Computed properties of Ga6InN2As5 (Cm)

This crystal was built from Ga6AlN2P5 (Cm; itself made from GaP by substitution) by replacing P by As, then replacing Al by In.

Method
We optimised the atoms and lattice with plane-wave r2SCAN in VASP, keeping the symmetry. We then ran the hybrid HSE06 (VASP) on the result. For comparison we relaxed it with PBEsol (VASP).

Computing times, on virtual CPUs of a shared Intel Xeon server
Method | k-points | One run
r2SCAN (VASP) | 7×7×2 | 4 min on 12 CPUs
PBEsol (VASP) | 7×7×2 | 5 min on 4 CPUs
mBEEF (VASP) | 7×7×2 | 8.7 min on 6 CPUs
HSE06 (VASP) | 4×4×1 | 9.8 min on 16 CPUs
One run is the wall time to compute the 14-atom cell from scratch, at fixed geometry with those k-points, plus any analysis of its bands, orbitals and charges, which differs between methods.

Structure
The crystal is monoclinic (Cm). Its primitive cell in POSCAR format:
Ga6InN2As5
1.0
-1.9178 -6.2724 0.007
1.9178 -6.2724 0.007
0 0.9532 11.408
N In As Ga
2 1 5 6
Direct
0.2417 0.2417 0.778
0.5371 0.5371 0.8787
0.1495 0.1495 0.6073
0.3988 0.3988 0.3213
0.6775 0.6775 0.4632
0.9456 0.9456 0.6387
0.8307 0.8307 0.0101
0.1136 0.1136 0.1535
0.0162 0.0162 0.9581
0.3015 0.3015 0.1303
0.5789 0.5789 0.2719
0.8629 0.8629 0.4388
0.4032 0.4032 0.7555
0.6929 0.6929 0.8446

In has 3 As at 2.57 to 2.61 and 1 N at 2.19 Å.

Properties
Method | Band gap (eV) | Formation energy (eV/atom) | Volume per atom (Å³)
r2SCAN | 0.02 | −0.269 | 19.61
HSE06 | 0.42 | n/a | n/a
PBEsol | 0.00 | −0.163 | 19.48

The r2SCAN gap is so narrow that the bands may be crossed or inverted. The tight-binding model GFN1-xTB has no result, as it failed a test of convergence.

Stability
At 0 K, the machine-learned potential PET-OMat-S finds no imaginary vibration in a supercell of 56 atoms.